Crystal record: Pd2InBi3 (Amm2)

Pd2InBi3 was built from Ag2InBi3 (Amm2; itself made from Bi by substitution) by replacing Ag by Pd.

The geometry is from r2SCAN (VASP, 500 eV cutoff) under symmetry constraints. Values from PBEsol (GPAW) follow a separate relaxation.

Computing times, on virtual CPUs of a shared Intel Xeon server
Method | k-points | One run
r2SCAN (VASP) | 11×8×8 | not given
r2SCAN (GPAW) | 11×8×8 | 21 min on 8 CPUs
PBEsol (GPAW) | 11×8×8 | 5.2 min on 8 CPUs
One run is the wall time to compute the 6-atom cell from scratch, at fixed geometry with those k-points, plus any analysis of its bands, orbitals and charges, which differs between methods.

The cell's proportions changed by 49% as it relaxed. A machine-learned potential finds that this structure, once disturbed, distorts and gains at least 25 meV per atom. The density of states is a broadened average over interpolated bands, and can be 20% or more from the value at the Fermi level itself.

Orthorhombic, Amm2 (No. 38), with a = 3.339 Å, b = 4.139 Å, c = 21.713 Å
Pd 2b (1/2, 0, 0.5541), 2a (0, 0, 0.6663)
In 2b (1/2, 0, 0.1391)
Bi 2a (0, 0, 0.9950), 2a (0, 0, 0.3723), 2b (1/2, 0, 0.7731)

Formation energy (eV/atom): r2SCAN gives −0.147, PBEsol gives −0.183
Volume per atom (Å³): r2SCAN gives 25.01, PBEsol gives 24.25
Density of states at E_F (states/eV per atom): r2SCAN gives 0.49, PBEsol gives 0.50

It has no band gap in r2SCAN, and the states at the Fermi level are mainly Bi p and Pd d. The machine-learned potential SevenNet-0 has no result, as it relaxes the parent to another structure.